Relaxed structures: ZrSi3C2Ge2

Hydrostatic pressure was applied to ZrSi3C2Ge2. The atoms and the lattice relaxed at each pressure.

ZrSi3C2Ge2 (R3m), at 4 GPa, relaxed in PBEsol (Quantum ESPRESSO):
{"group": "R3m", "cell": {"a": 3.035, "c": 43.27}, "sites": [["C", "3a", 0, 0, 0.4902], ["C", "3a", 0, 0, 0.7661], ["Ge", "3a", 0, 0, 0.2269], ["Ge", "3a", 0, 0, 0.9964], ["Si", "3a", 0, 0, 0.1702], ["Si", "3a", 0, 0, 0.4454], ["Si", "3a", 0, 0, 0.9393], ["Zr", "3a", 0, 0, 0.7155]]}

ZrSi3C2Ge2 (R3m), at 8 GPa, relaxed in PBEsol (Quantum ESPRESSO):
{"group": "R3m", "cell": {"a": 3.007, "c": 42.879}, "sites": [["C", "3a", 0, 0, 0.4903], ["C", "3a", 0, 0, 0.7659], ["Ge", "3a", 0, 0, 0.2271], ["Ge", "3a", 0, 0, 0.9962], ["Si", "3a", 0, 0, 0.1705], ["Si", "3a", 0, 0, 0.4454], ["Si", "3a", 0, 0, 0.9394], ["Zr", "3a", 0, 0, 0.7152]]}

ZrSi3C2Ge2 (R3m), at 12 GPa, relaxed in PBEsol (Quantum ESPRESSO):
{"group": "R3m", "cell": {"a": 2.981, "c": 42.565}, "sites": [["C", "3a", 0, 0, 0.2342], ["C", "3a", 0, 0, 0.5096], ["Ge", "3a", 0, 0, 0.004], ["Ge", "3a", 0, 0, 0.7728], ["Si", "3a", 0, 0, 0.0606], ["Si", "3a", 0, 0, 0.5545], ["Si", "3a", 0, 0, 0.8292], ["Zr", "3a", 0, 0, 0.285]]}

ZrSi3C2Ge2 (R3m), at 16 GPa, relaxed in PBEsol (Quantum ESPRESSO):
{"group": "R3m", "cell": {"a": 2.957, "c": 42.29}, "sites": [["C", "3a", 0, 0, 0.4904], ["C", "3a", 0, 0, 0.7657], ["Ge", "3a", 0, 0, 0.2272], ["Ge", "3a", 0, 0, 0.9958], ["Si", "3a", 0, 0, 0.171], ["Si", "3a", 0, 0, 0.4455], ["Si", "3a", 0, 0, 0.9395], ["Zr", "3a", 0, 0, 0.7148]]}
